MnAg4Sn (R3m)

This crystal was derived from MnCu4Sn (F-43m) by replacing Cu by Ag.

Method
PBEsol: plane-wave DFT, gave the structure
PET-OMat-S: machine-learned potential, relaxed for itself
r2SCAN: meta-GGA DFT, relaxed for itself

Computing times, on virtual CPUs of a shared AMD EPYC server
Method | k-points | One run
PBEsol | 8×8×8 | 2.7 min on 2 CPUs
r2SCAN | 8×8×8 | 2.4 min on 2 CPUs
PET-OMat-S | n/a | under 1 s on 1 CPU
PBEsol+DMFT (w2dynamics) | 10×10×10 | not given
One run is the wall time to compute the 12-atom cell from scratch, at fixed geometry with those k-points, plus any analysis of its bands, orbitals and charges, which differs between methods. DMFT's k-points and times are for primitive cells, which can have fewer atoms, and one run covers its bands and all the iterations of its loop.

A machine-learned potential finds that this structure, once disturbed, distorts and gains at least 87 meV per atom. The relaxed crystal lies within 0.1 Å of the higher symmetry F-43m. In a test of crystals so near a higher symmetry, about one in twenty had stopped over 1 meV per atom short of its minimum. The formation energy's elemental references include antiferromagnetic fcc Mn. The density of states is a broadened average over interpolated bands, and can be 20% or more from the value at the Fermi level itself. Bulk MnAg4Sn was computed with one antiparallel order, which can lower its symmetry. At its relaxed geometry under PBEsol, the parallel order ends about 30 meV per magnetic atom higher, and no other order was tried.

Properties
Formation energy (eV/atom): PBEsol gives 0.244, PET-OMat-S gives 0.189, r2SCAN gives 0.148
Volume per atom (Å³): PBEsol gives 18.49, PET-OMat-S gives 19.77, r2SCAN gives 19.19
Density of states within 0.4 eV of E_F (states/eV per atom): PBEsol gives 0.34, r2SCAN gives 0.25

It has no band gap in PBEsol. Dynamical mean-field theory (PBEsol+DMFT in w2dynamics; U = 6 eV and J = 0.76 eV on Mn d) describes the paramagnet at 600 K. Such results depend on U and J. The paramagnet is a metal whose carriers scatter strongly off the large moments of Mn, so no mass enhancement is given. It has unscreened d moments of up to 4.0 μB.

Stability
At 0 K, PET-OMat-S finds it unstable, with imaginary vibration at the zone centre (down to 46i cm⁻¹). In PBEsol it is unstable against its elements.

Structure
The crystal is trigonal (R3m). Its 12-atom cell in fractional coordinates:
a, b, c = 5.386, 5.386, 9.364 Å; α, β, γ = 73.29°, 90°, 60°
Mn 0.9999 0.0002 0.9996
Mn 0.4999 0.0002 0.4996
Ag 0.562 0.8761 0.1873
Ag 0.8127 0.3745 0.4382
Ag 0.562 0.3746 0.1873
Ag 0.0634 0.3746 0.1873
Ag 0.062 0.8761 0.6873
Ag 0.3127 0.3745 0.9382
Ag 0.062 0.3746 0.6873
Ag 0.5634 0.3746 0.6873
Sn 0.1251 0.7499 0.3752
Sn 0.6251 0.7499 0.8752